Relaxed structures: Bi3SbTe6

In a sheet of Bi3SbTe6, one Bi atom in 6 (site 1 of 3) was replaced by Mn or Pb. All runs used one cell of 20 atoms, in which the atoms and the in-plane lattice relaxed.

Mn substituting for Bi (site 1 of 3) in a sheet of Bi3SbTe6, 1 in 6, spin-polarized, relaxed in PBE:
20
Lattice="0 -8.6968 0 7.5271 4.3484 0 0 0 20.4876" pbc="T T F"
Te 1.255 -6.506 6.501
Te 5.019 -4.348 6.52
Te 1.255 -2.191 6.501
Te 5.036 0 6.463
Bi 2.506 -4.348 8.215
Bi 2.537 0 8.227
Bi 6.266 -2.162 8.298
Bi 6.266 2.162 8.298
Te 0.024 0 10.309
Te 3.834 -2.017 10.428
Te 7.389 0 10.431
Te 3.834 2.017 10.428
Mn 5.017 0 12.102
Bi 5.026 -4.348 12.339
Sb 1.241 -6.512 12.356
Sb 1.241 -2.185 12.356
Te 6.181 -1.911 13.812
Te 2.725 0 13.791
Te 6.181 1.911 13.812
Te 2.438 -4.348 14.042

Pb substituting for Bi (site 1 of 3) in a sheet of Bi3SbTe6, 1 in 6, spin-polarized, relaxed in PBE:
20
Lattice="0 -8.7928 0 7.6176 4.3964 0 0 0 20.4876" pbc="T T F"
Te 1.255 -6.607 6.462
Te 5.103 -4.396 6.481
Te 1.255 -2.185 6.462
Te 5.09 0 6.473
Bi 2.543 -4.396 8.193
Bi 6.345 -2.198 8.238
Bi 2.545 0 8.175
Bi 6.345 2.198 8.238
Te 3.787 -6.58 10.262
Te 0.033 -4.396 10.295
Te 3.787 -2.212 10.262
Te 0.019 0 10.301
Sb 1.243 -6.602 12.329
Bi 5.099 -4.396 12.299
Sb 1.243 -2.191 12.329
Pb 5.085 0 12.353
Te 2.464 -4.396 13.989
Te 6.462 -2.258 14.04
Te 2.392 0 14.008
Te 6.462 2.258 14.04
